Relaxed structures: Mo3C2P

One point defect at a time was put into Mo3C2P: C vacancy; Mo vacancy. The perfect cell has 24 atoms. Its lattice was held, and the atoms relaxed.

A neutral C vacancy in Mo3C2P (R32), 24-atom cell, relaxed in PBE (VASP):
{"group": "R3", "cell": {"a": 10.565, "c": 8.849}, "sites": [["C", "3a", 0, 0, 0.0033], ["C", "9b", 0.0027, 0.4998, 0.6622], ["C", "9b", 0.167, 0.3364, 0.3342], ["Mo", "9b", 0.0071, 0.1737, 0.1661], ["Mo", "9b", 0.0102, 0.6753, 0.1664], ["Mo", "9b", 0.1592, 0.0028, 0.8408], ["Mo", "9b", 0.1601, 0.4834, 0.1588], ["P", "3a", 0, 0, 0.3402], ["P", "9b", 0.0085, 0.504, 0.3353]]}

A neutral Mo vacancy in Mo3C2P (R32), 24-atom cell, relaxed in PBE (VASP):
23
Lattice="5.2825 3.0499 2.9497 -5.2825 3.0499 2.9497 0 -6.0997 2.9497" pbc="T T T"
C -1.741 -0.024 1.527
P 0.874 1.525 1.475
Mo 0.036 -2.932 2.923
Mo 2.708 1.59 2.945
Mo 0.036 -0.118 2.976
Mo -2.601 1.644 2.981
Mo 5.2 3.016 2.966
P 3.444 -0.172 4.314
C -4.544 1.521 4.307
C -1.673 3.157 4.341
C -1.741 -3.026 4.373
C -4.367 -1.519 4.428
C 0.915 1.519 4.421
P 0.924 4.575 4.425
C 0.739 -1.521 4.543
P -1.838 0.172 4.535
Mo -0.083 -3.016 5.883
Mo -2.574 -1.59 5.904
Mo 2.682 -1.644 5.869
Mo 0.061 0.08 5.918
Mo 2.611 1.525 5.899
Mo 0.061 2.97 5.881
C -1.673 -0.107 7.458
